Relaxed structures: Ba4GeBr4

Films of Ba4GeBr4 were cut with (001), (010) or (110) faces. Each has the bulk's composition, and bare surfaces. Indices refer to the conventional cell of the ordered crystal (C2/m). The in-plane lattice was held at the bulk's, and all atoms relaxed.

The (001) surface of Ba4GeBr4 (C2/m), 10.0 Å film, relaxed in HSE06:
9
Lattice="8.5023 0.0085 0 -1.3862 4.6444 0 0 0 20.9292" pbc="T T F"
Br 2.235 0.667 6.487
Ba -0.106 2.497 7.686
Br 5.588 4.197 8.562
Ba 3.833 1.144 9.36
Ge 1.3 2.917 10.465
Ba 0.153 0.046 11.569
Br 5.514 1.646 12.367
Ba 2.705 3.336 13.244
Br 1.75 0.522 14.442

The (001) surface of Ba4GeBr4 (C2/m), 10.0 Å film, relaxed in PBEsol:
9
Lattice="8.3184 -0.0001 0 -1.3608 4.5595 0 0 0 20.9292" pbc="T T F"
Br 2.199 0.656 6.549
Ba -0.13 2.444 7.719
Br 5.448 4.109 8.621
Ba 3.78 1.128 9.36
Ge 1.269 2.861 10.465
Ba 0.118 0.035 11.569
Br 5.407 1.614 12.309
Ba 2.667 3.279 13.21
Br 1.699 0.507 14.38

The (001) surface of Ba4GeBr4 (C2/m), 10.0 Å film, relaxed in r2SCAN:
9
Lattice="8.4575 0.0009 0 -1.383 4.6338 0 0 0 20.9292" pbc="T T F"
Br 2.25 0.671 6.482
Ba -0.109 2.491 7.682
Br 5.543 4.178 8.571
Ba 3.83 1.143 9.359
Ge 1.29 2.908 10.465
Ba 0.133 0.04 11.571
Br 5.495 1.64 12.358
Ba 2.689 3.326 13.247
Br 1.713 0.511 14.447

The (010) surface of Ba4GeBr4 (C2/m), 9.5 Å film, relaxed in HSE06:
36
Lattice="14.4217 0.0448 0 -2.866 11.4499 0 0 0 20.1368" pbc="T T F"
Br 11.89 3.246 6.433
Ba 8.65 4.704 6.404
Ba 2.905 6.791 6.404
Br -0.334 8.249 6.433
Ge 5.778 5.747 6.58
Br 3.661 1.363 6.699
Br 7.894 10.132 6.699
Ba 0.61 2.308 6.854
Ba 10.946 9.187 6.854
Ba 5.094 3.599 8.71
Ba 6.462 7.896 8.71
Ge 0 0 8.805
Ba 11.326 1.035 8.783
Br 8.341 2.616 8.838
Br 1.788 4.656 8.795
Br 9.767 6.839 8.795
Br 3.215 8.879 8.838
Ba 0.23 10.459 8.783
Br 3.989 1.091 11.342
Br 11.859 3.176 11.299
Ge 5.778 5.747 11.332
Br -0.303 8.318 11.299
Br 7.566 10.403 11.342
Ba 0.684 2.149 11.427
Ba 8.874 4.757 11.354
Ba 2.682 6.738 11.354
Ba 10.872 9.346 11.427
Ba 5.168 3.44 13.282
Ba 6.388 8.055 13.282
Br 2.117 4.384 13.437
Br 9.439 7.11 13.437
Ge 0 0 13.557
Ba 11.549 1.088 13.733
Br 8.309 2.546 13.704
Br 3.246 8.949 13.704
Ba 0.006 10.406 13.733

The (010) surface of Ba4GeBr4 (C2/m), 9.5 Å film, relaxed in PBEsol:
36
Lattice="14.1313 0.0001 0 -2.843 11.2567 0 0 0 20.1368" pbc="T T F"
Br 11.619 3.175 6.524
Ba 8.514 4.648 6.506
Ba 2.774 6.609 6.506
Br -0.331 8.082 6.524
Br 3.585 1.328 6.7
Ge 5.644 5.628 6.744
Br 7.703 9.929 6.7
Ba 0.585 2.275 6.864
Ba 10.703 8.982 6.864
Ge 0 0 8.82
Ba 11.067 0.966 8.806
Ba 4.974 3.45 8.779
Ba 6.315 7.807 8.779
Ba 0.222 10.291 8.806
Br 8.16 2.557 8.869
Br 1.742 4.518 8.857
Br 9.546 6.738 8.857
Br 3.129 8.7 8.869
Br 3.902 1.11 11.28
Br 11.616 3.072 11.268
Ba 8.709 4.662 11.331
Ge 5.644 5.628 11.317
Ba 2.579 6.594 11.331
Br -0.327 8.185 11.268
Br 7.386 10.147 11.28
Ba 0.67 2.178 11.358
Ba 10.618 9.079 11.358
Ba 5.059 3.353 13.273
Ba 6.229 7.903 13.273
Ge 0 0 13.392
Br 2.059 4.3 13.437
Br 9.229 6.957 13.437
Ba 11.261 0.98 13.631
Br 8.156 2.453 13.612
Br 3.132 8.803 13.612
Ba 0.027 10.277 13.631

The (010) surface of Ba4GeBr4 (C2/m), 9.5 Å film, relaxed in r2SCAN:
36
Lattice="14.3917 0.0221 0 -2.8779 11.3869 0 0 0 20.1368" pbc="T T F"
Ba 8.628 4.668 6.415
Ba 2.886 6.741 6.415
Br 11.859 3.267 6.465
Br -0.345 8.142 6.465
Ge 5.757 5.704 6.647
Br 3.669 1.337 6.676
Br 7.845 10.071 6.676
Ba 0.614 2.31 6.828
Ba 10.9 9.099 6.828
Ba 5.07 3.538 8.748
Ba 6.444 7.871 8.748
Ge 0 0 8.771
Ba 11.299 1.022 8.783
Br 1.777 4.617 8.829
Br 9.736 6.791 8.829
Ba 0.215 10.387 8.783
Br 8.304 2.559 8.851
Br 3.21 8.849 8.851
Br 3.98 1.087 11.308
Br 11.844 3.167 11.286
Br -0.33 8.242 11.286
Br 7.534 10.322 11.308
Ba 0.687 2.166 11.389
Ba 8.849 4.705 11.354
Ge 5.757 5.704 11.366
Ba 2.665 6.704 11.354
Ba 10.827 9.243 11.389
Ba 5.143 3.394 13.309
Ba 6.371 8.015 13.309
Ge 0 0 13.49
Br 2.088 4.367 13.461
Br 9.426 7.042 13.461
Ba 11.52 1.058 13.722
Br 8.29 2.459 13.671
Br 3.224 8.95 13.671
Ba -0.007 10.351 13.722

The (110) surface of Ba4GeBr4 (C2/m), 13.5 Å film, relaxed in HSE06:
27
Lattice="8.5022 -0.0093 0 -2.6988 10.2871 0 0 0 25.7665" pbc="T T F"
Br 5.471 6.481 6.284
Ba 1.246 1.624 6.78
Br 0.084 9.318 7.594
Ba 5.664 3.692 7.676
Ge 7.257 1.065 8.334
Ba 5.786 8.352 8.844
Br 2.895 3.015 9.295
Ba 4.618 0.072 10.135
Br 6.748 5.307 10.233
Br 3.385 7.472 10.993
Ba -0.196 2.403 11.111
Br -1.288 9.77 11.866
Ba 4.261 4.313 12.146
Ge 5.719 1.548 12.883
Ba 4.478 9.07 13.621
Br 1.524 3.622 13.9
Ba 3.131 0.702 14.656
Br 5.354 5.911 14.773
Br 1.991 8.075 15.533
Ba 6.819 3.024 15.631
Br 0.04 0.09 16.471
Ba 2.953 5.031 16.923
Ge 4.181 2.031 17.432
Ba 3.075 9.691 18.091
Br 0.153 4.074 18.172
Ba 1.69 1.481 18.986
Br 3.268 6.902 19.482

The (110) surface of Ba4GeBr4 (C2/m), 13.5 Å film, relaxed in PBEsol:
27
Lattice="8.3184 -0.0006 0 -2.6301 10.1218 0 0 0 25.7665" pbc="T T F"
Br 5.558 6.394 6.387
Ba 1.239 1.679 6.875
Br 0.126 9.233 7.623
Ba 5.477 3.628 7.744
Ge 7.12 1.07 8.449
Ba 5.732 8.229 8.933
Br 2.794 2.951 9.416
Ba 4.498 0.059 10.179
Br 6.585 5.215 10.274
Br 3.322 7.357 11.013
Ba -0.166 2.403 11.163
Br -1.218 9.616 11.832
Ba 4.137 4.264 12.163
Ge 5.597 1.529 12.883
Ba 4.427 8.916 13.603
Br 1.463 3.564 13.934
Ba 3.041 0.656 14.604
Br 5.241 5.823 14.753
Br 1.978 7.965 15.492
Ba 6.696 3 15.587
Br 0.081 0.108 16.351
Ba 2.831 4.951 16.834
Ge 4.073 1.989 17.317
Ba 3.086 9.553 18.022
Br 0.119 3.948 18.144
Ba 1.637 1.38 18.892
Br 3.005 6.786 19.38

The (110) surface of Ba4GeBr4 (C2/m), 13.5 Å film, relaxed in r2SCAN:
27
Lattice="8.4575 -0.0259 0 -2.7048 10.2655 0 0 0 25.7665" pbc="T T F"
Br 5.451 6.475 6.28
Ba 1.254 1.636 6.777
Br 0.077 9.287 7.584
Ba 5.602 3.673 7.665
Ge 7.226 1.066 8.343
Ba 5.738 8.324 8.862
Br 2.858 2.996 9.337
Ba 4.577 0.057 10.14
Br 6.712 5.296 10.234
Br 3.319 7.426 10.994
Ba -0.187 2.421 11.113
Br -1.286 9.741 11.835
Ba 4.227 4.301 12.152
Ge 5.686 1.533 12.883
Ba 4.44 9.03 13.615
Br 1.495 3.616 13.932
Ba 3.101 0.67 14.653
Br 5.348 5.905 14.773
Br 1.955 8.035 15.532
Ba 6.794 3.008 15.626
Br 0.056 0.095 16.43
Ba 2.929 5.007 16.904
Ge 4.145 1.999 17.424
Ba 3.065 9.658 18.101
Br 0.132 4.07 18.183
Ba 1.66 1.456 18.989
Br 3.216 6.856 19.486
